Relaxed structures: Ti2Mo3Ni

Hydrostatic pressure was applied to Ti2Mo3Ni. The atoms and the lattice relaxed at each pressure.

Ti2Mo3Ni (P3m1), unstable to distortion according to a learned potential, relaxed in PBEsol (VASP):
{"group": "P3m1", "cell": {"a": 2.728, "c": 13.878}, "sites": [["Mo", "1b", "1/3", "2/3", 0.5095], ["Mo", "1c", "2/3", "1/3", 0.1562], ["Mo", "1c", "2/3", "1/3", 0.684], ["Ni", "1a", 0, 0, 0.8361], ["Ti", "1a", 0, 0, 0.3325], ["Ti", "1b", "1/3", "2/3", 0.9817]]}

Ti2Mo3Ni (P3m1), unstable to distortion according to a learned potential, relaxed in LAK (VASP):
{"group": "P3m1", "cell": {"a": 2.814, "c": 14.011}, "sites": [["Mo", "1b", "1/3", "2/3", 0.507], ["Mo", "1c", "2/3", "1/3", 0.1566], ["Mo", "1c", "2/3", "1/3", 0.6835], ["Ni", "1a", 0, 0, 0.8389], ["Ti", "1a", 0, 0, 0.3312], ["Ti", "1b", "1/3", "2/3", 0.9829]]}

Ti2Mo3Ni (P3m1), at 2.5 GPa, relaxed in PBEsol (VASP):
{"group": "P3m1", "cell": {"a": 2.717, "c": 13.819}, "sites": [["Mo", "1b", "1/3", "2/3", 0.5093], ["Mo", "1c", "2/3", "1/3", 0.1563], ["Mo", "1c", "2/3", "1/3", 0.684], ["Ni", "1a", 0, 0, 0.8363], ["Ti", "1a", 0, 0, 0.3324], ["Ti", "1b", "1/3", "2/3", 0.9818]]}

Ti2Mo3Ni (P3m1), at 5 GPa, relaxed in PBEsol (VASP):
{"group": "P3m1", "cell": {"a": 2.707, "c": 13.764}, "sites": [["Mo", "1b", "1/3", "2/3", 0.5091], ["Mo", "1c", "2/3", "1/3", 0.1563], ["Mo", "1c", "2/3", "1/3", 0.684], ["Ni", "1a", 0, 0, 0.8364], ["Ti", "1a", 0, 0, 0.3323], ["Ti", "1b", "1/3", "2/3", 0.9819]]}

Ti2Mo3Ni (P3m1), at 10 GPa, relaxed in PBEsol (VASP):
{"group": "P3m1", "cell": {"a": 2.687, "c": 13.663}, "sites": [["Mo", "1b", "1/3", "2/3", 0.5088], ["Mo", "1c", "2/3", "1/3", 0.1563], ["Mo", "1c", "2/3", "1/3", 0.684], ["Ni", "1a", 0, 0, 0.8367], ["Ti", "1a", 0, 0, 0.3321], ["Ti", "1b", "1/3", "2/3", 0.9821]]}

Ti2Mo3Ni (P3m1), at 10 GPa, relaxed in LAK (VASP):
{"group": "P3m1", "cell": {"a": 2.765, "c": 13.803}, "sites": [["Mo", "1b", "1/3", "2/3", 0.5071], ["Mo", "1c", "2/3", "1/3", 0.1564], ["Mo", "1c", "2/3", "1/3", 0.6839], ["Ni", "1a", 0, 0, 0.8388], ["Ti", "1a", 0, 0, 0.3311], ["Ti", "1b", "1/3", "2/3", 0.9828]]}
